Relaxed structures: TiSiO4

In TiSiO4, every Ti atom was replaced by Zr, Sn or Hf. Each began in the structure of TiSiO4, and the atoms and the lattice relaxed within its symmetry.

ZrSiO4 (Pmma), unstable to distortion according to a learned potential, relaxed in PBE (VASP):
{"group": "Pmma", "cell": {"a": 5.578, "b": 5.969, "c": 8.449}, "sites": [["O", "2b", 0, 0.5, 0], ["O", "2c", 0, 0, 0.5], ["O", "4k", 0.25, 0.2254, 0.7123], ["Si", "2e", 0.25, 0, 0.6032], ["Zr", "2f", 0.25, 0.5, 0.8414]]}

ZrSiO4 (Pmma), held on the lattice of TiSiO4, relaxed in PBE (VASP):
{"group": "Pmma", "cell": {"a": 5.48, "b": 5.676, "c": 8.019}, "sites": [["O", "2b", 0, 0.5, 0], ["O", "2c", 0, 0, 0.5], ["O", "4k", 0.25, 0.2271, 0.7096], ["Si", "2e", 0.25, 0, 0.5983], ["Zr", "2f", 0.25, 0.5, 0.8417]]}
